Relaxed structures: Mg3Y3Zn2Al

Films of Mg3Y3Zn2Al with (10-10) faces were cut to different thicknesses. Each has the bulk's composition, and bare surfaces. Indices refer to the conventional cell of the ordered crystal (P-62m). The in-plane lattice was held at the bulk's, and all atoms relaxed.

Mg3Y3Zn2Al (P-62m), relaxed in PBEsol:
{"group": "P-62m", "cell": {"a": 7.578, "c": 4.062}, "sites": [["Al", "1a", 0, 0, 0], ["Mg", "3g", 0, 0.7467, 0.5], ["Y", "3f", 0, 0.4149, 0], ["Zn", "2d", "1/3", "2/3", 0.5]]}

The (10-10) surface of Mg3Y3Zn2Al (P-62m), 6.6 Å film, relaxed in r2SCAN:
9
Lattice="7.6443 0 0 0 4.1052 0 0 0 18.436" pbc="T T F"
Y 2.119 0 6.708
Zn 7.642 2.053 7.162
Mg 4.863 2.053 7.475
Al 3.882 0 9.218
Y 6.937 0 9.218
Mg 1.976 2.053 9.218
Mg 4.863 2.053 10.961
Zn 7.642 2.053 11.274
Y 2.119 0 11.728

The (10-10) surface of Mg3Y3Zn2Al (P-62m), 6.6 Å film, relaxed in PBEsol:
9
Lattice="7.5787 0 0 0 4.0608 0 0 0 18.436" pbc="T T F"
Y 2.101 0 6.733
Zn 7.576 2.03 7.168
Mg 4.824 2.03 7.449
Al 3.854 0 9.218
Y 6.883 0 9.218
Mg 1.942 2.03 9.218
Mg 4.824 2.03 10.987
Zn 7.576 2.03 11.268
Y 2.101 0 11.703

The (10-10) surface of Mg3Y3Zn2Al (P-62m), 13.1 Å film, relaxed in r2SCAN:
18
Lattice="7.6443 0 0 0 4.1052 0 0 0 24.9977" pbc="T T F"
Y 2.121 0 6.587
Zn 7.638 2.053 7.159
Mg 4.829 2.053 7.431
Al 3.835 0 9.134
Y 6.95 0 9.229
Mg 1.934 2.053 9.231
Mg 4.794 2.053 10.842
Zn 0.016 2.053 11.406
Y 2.283 0 11.918
Y 6.105 0 13.079
Zn 3.839 2.053 13.592
Mg 0.972 2.053 14.155
Y 3.128 0 15.769
Mg 5.756 2.053 15.767
Al 0.012 0 15.864
Mg 1.007 2.053 17.567
Zn 3.816 2.053 17.839
Y 5.943 0 18.41

The (10-10) surface of Mg3Y3Zn2Al (P-62m), 13.1 Å film, relaxed in PBEsol:
18
Lattice="7.5787 0 0 0 4.0608 0 0 0 24.9977" pbc="T T F"
Y 2.091 0 6.666
Zn 7.568 2.03 7.208
Mg 4.794 2.03 7.442
Al 3.809 0 9.165
Y 6.887 0 9.262
Mg 1.901 2.03 9.275
Mg 4.766 2.03 10.878
Zn 0.018 2.03 11.419
Y 2.271 0 11.917
Y 6.06 0 13.08
Zn 3.807 2.03 13.578
Mg 0.977 2.03 14.12
Y 3.097 0 15.735
Mg 5.69 2.03 15.722
Al 0.02 0 15.833
Mg 1.004 2.03 17.556
Zn 3.778 2.03 17.789
Y 5.88 0 18.332

The (10-10) surface of Mg3Y3Zn2Al (P-62m), 19.7 Å film, relaxed in r2SCAN:
27
Lattice="7.6443 0 0 0 4.1052 0 0 0 31.5593" pbc="T T F"
Y 2.128 0 6.543
Zn 7.638 2.053 7.103
Mg 4.824 2.053 7.389
Al 3.831 0 9.105
Y 6.951 0 9.178
Mg 1.928 2.053 9.194
Mg 4.78 2.053 10.809
Zn 0.005 2.053 11.368
Y 2.272 0 11.887
Y 6.072 0 13.031
Zn 3.834 2.053 13.572
Mg 0.972 2.053 14.117
Al 0.006 0 15.78
Y 3.168 0 15.78
Mg 5.731 2.053 15.78
Mg 0.972 2.053 17.443
Zn 3.834 2.053 17.987
Y 6.072 0 18.528
Y 2.272 0 19.672
Zn 0.005 2.053 20.191
Mg 4.78 2.053 20.751
Y 6.951 0 22.382
Mg 1.928 2.053 22.365
Al 3.831 0 22.455
Mg 4.824 2.053 24.171
Zn 7.638 2.053 24.456
Y 2.128 0 25.016

The (10-10) surface of Mg3Y3Zn2Al (P-62m), 19.7 Å film, relaxed in PBEsol:
27
Lattice="7.5787 0 0 0 4.0608 0 0 0 31.5593" pbc="T T F"
Y 2.095 0 6.641
Zn 7.568 2.03 7.178
Mg 4.788 2.03 7.423
Al 3.804 0 9.158
Y 6.887 0 9.236
Mg 1.894 2.03 9.263
Mg 4.752 2.03 10.868
Zn 0.007 2.03 11.409
Y 2.262 0 11.914
Y 6.023 0 13.06
Zn 3.804 2.03 13.591
Mg 0.975 2.03 14.112
Al 0.006 0 15.78
Y 3.134 0 15.78
Mg 5.663 2.03 15.78
Mg 0.975 2.03 17.447
Zn 3.804 2.03 17.968
Y 6.023 0 18.499
Y 2.262 0 19.645
Zn 0.007 2.03 20.151
Mg 4.752 2.03 20.691
Y 6.887 0 22.324
Mg 1.894 2.03 22.297
Al 3.804 0 22.401
Mg 4.788 2.03 24.137
Zn 7.568 2.03 24.381
Y 2.095 0 24.919
